Relaxed structures: TlGaPAs

The P and As atoms of TlGaPAs were arranged in different patterns on the sites that they share. All patterns used one cell of 16 atoms with 8 of these sites, and the atoms and the lattice relaxed.

TlGaPAs (P2221), relaxed in PBEsol (Quantum ESPRESSO):
{"group": "P222_1", "cell": {"a": 5.811, "b": 5.886, "c": 5.796}, "sites": [["As", "2d", 0.5, 0.2211, 0.25], ["Ga", "2a", 0.2372, 0, 0], ["P", "2c", 0, 0.2249, 0.75], ["Tl", "2b", 0.2448, 0.5, 0.5]]}
